Relaxed structures: Ti2Sn2S5Se3

One point defect at a time was put into Ti2Sn2S5Se3: S vacancy (site 3 of 4); Sn-on-Se antisite (next to 2 Sn and 1 Ti). The perfect cell has 24 atoms. Its lattice was held, and the atoms relaxed.

Ti2Sn2S5Se3 (Cm), relaxed in r2SCAN:
{"group": "Cm", "cell": {"a": 12.635, "b": 7.464, "c": 7.125, "beta": 123.83}, "sites": [["S", "2a", 0.3635, 0.5, 0.6056], ["S", "2a", 0.3851, 0, 0.6316], ["S", "2a", 0.3938, 0, 0.1426], ["S", "4b", 0.1262, 0.2695, 0.6279], ["Se", "2a", 0.3714, 0.5, 0.1038], ["Se", "4b", 0.118, 0.2553, 0.1174], ["Sn", "4b", 0.3752, 0.2476, 0.3684], ["Ti", "2a", 0.115, 0.5, 0.8768], ["Ti", "2a", 0.1325, 0.5, 0.412]]}

Ti2Sn2S5Se3 (Cm), relaxed in PBEsol:
{"group": "Cm", "cell": {"a": 12.445, "b": 7.434, "c": 6.949, "beta": 123.39}, "sites": [["S", "2a", 0.3634, 0.5, 0.6119], ["S", "2a", 0.3853, 0, 0.6393], ["S", "2a", 0.3949, 0, 0.1355], ["S", "4b", 0.1287, 0.2675, 0.6314], ["Se", "2a", 0.3713, 0.5, 0.0953], ["Se", "4b", 0.1149, 0.2523, 0.1153], ["Sn", "4b", 0.3754, 0.2473, 0.3685], ["Ti", "2a", 0.1151, 0.5, 0.8768], ["Ti", "2a", 0.132, 0.5, 0.4109]]}

A neutral S vacancy (site 3 of 4) in Ti2Sn2S5Se3 (Cm), 24-atom cell, relaxed in r2SCAN:
23
Lattice="-2.2283 -3.732 -5.9659 -2.2283 3.732 -5.9659 10.404 -3.732 -5.7049" pbc="T T T"
S 4.957 -1.714 -13.974
Se 6.102 0 -11.071
Se 2.813 -1.745 -11.013
S 6.208 -3.732 -10.911
Sn -1.369 -1.928 -9.59
Sn 5.059 -5.54 -9.529
Ti 8.21 -3.732 -9.456
Sn 5.059 -1.924 -9.529
Ti 2.215 0 -9.245
S 0.846 -1.669 -8.224
S 0.846 1.669 -8.224
S -2.172 0 -8.067
S 7.186 -2.018 -8.008
S 4.095 0 -7.979
S 4.138 -3.732 -7.933
Ti -0.143 0 -6.757
Ti 6.239 -3.732 -6.643
Se -1.251 -1.832 -5.276
Se 1.967 0 -5.334
Se -1.251 1.832 -5.276
Se 5.042 -1.987 -5.047
Sn 0.859 -1.804 -3.624
S -0.213 0 -2.254

A neutral S vacancy (site 3 of 4) in Ti2Sn2S5Se3 (Cm), 24-atom cell, relaxed in PBEsol:
23
Lattice="-2.2362 -3.7172 -5.8658 -2.2362 3.7172 -5.8658 10.2039 -3.7172 -5.5207" pbc="T T T"
S 4.806 -1.715 -13.646
Se 5.96 0 -10.899
Se 2.669 -1.778 -10.816
S 6.112 -3.717 -10.703
Sn -1.423 -1.915 -9.418
Sn 4.95 -5.532 -9.336
Sn 4.95 -1.903 -9.336
Ti 7.997 -3.717 -9.12
Ti 2.106 0 -9.062
S 0.792 -1.668 -8.065
S 0.792 1.668 -8.065
S -2.216 0 -7.873
S 3.988 -3.717 -7.752
S 7.042 -2.002 -7.78
S 3.953 0 -7.773
Ti -0.19 0 -6.591
Ti 5.978 -3.717 -6.423
Se -1.279 -1.843 -5.201
Se 1.949 0 -5.237
Se -1.279 1.843 -5.201
Se 4.905 -1.939 -4.95
Sn 0.813 -1.802 -3.552
S -0.228 0 -2.153

A neutral Sn-on-Se antisite (next to 2 Sn and 1 Ti) in Ti2Sn2S5Se3 (Cm), 24-atom cell, relaxed in r2SCAN:
24
Lattice="-2.2283 -3.732 -5.9659 -2.2283 3.732 -5.9659 10.404 -3.732 -5.7049" pbc="T T T"
S 4.94 -1.663 -13.709
Sn 7.393 0 -11.445
Se 2.782 -1.794 -11.113
S -0.158 0 -11.014
S 6.379 -3.732 -10.811
Sn -1.215 -1.778 -9.612
Ti 1.959 0 -9.597
Sn 5.064 -5.681 -9.522
Sn 5.064 -1.783 -9.522
Ti 7.975 -3.732 -9.191
S 3.973 -3.732 -8.147
S 0.836 -1.757 -8.12
S 3.693 0 -8.102
S 0.836 1.757 -8.12
S -2.227 0 -8.014
S 7.168 -2.069 -7.743
Ti -0.097 0 -6.914
Ti 5.75 -3.732 -6.746
Se 1.906 0 -5.249
Se 5.01 -1.938 -5.147
Se -1.226 -1.765 -5.109
Se -1.226 1.765 -5.109
Sn 1.014 -1.954 -3.646
S -0.172 0 -2.299

A neutral Sn-on-Se antisite (next to 2 Sn and 1 Ti) in Ti2Sn2S5Se3 (Cm), 24-atom cell, relaxed in PBEsol:
24
Lattice="-2.2362 -3.7172 -5.8658 -2.2362 3.7172 -5.8658 10.2039 -3.7172 -5.5207" pbc="T T T"
S 4.792 -1.67 -13.388
Sn 7.103 0 -11.162
Se 2.653 -1.818 -10.867
S -0.175 0 -10.853
S 6.208 -3.717 -10.601
Sn -1.243 -1.772 -9.453
Ti 1.862 0 -9.385
Sn 4.924 -5.649 -9.284
Sn 4.924 -1.786 -9.284
Ti 7.795 -3.717 -8.974
S 3.828 -3.717 -7.902
S 0.798 -1.759 -7.947
S -2.294 0 -7.855
S 3.59 0 -7.865
S 0.798 1.759 -7.947
S 7.028 -2.047 -7.522
Ti -0.187 0 -6.8
Ti 5.637 -3.717 -6.551
Se 1.872 0 -5.207
Se 4.889 -1.899 -5.001
Se -1.266 -1.766 -5.037
Se -1.266 1.766 -5.037
Sn 0.993 -1.946 -3.587
S -0.215 0 -2.266
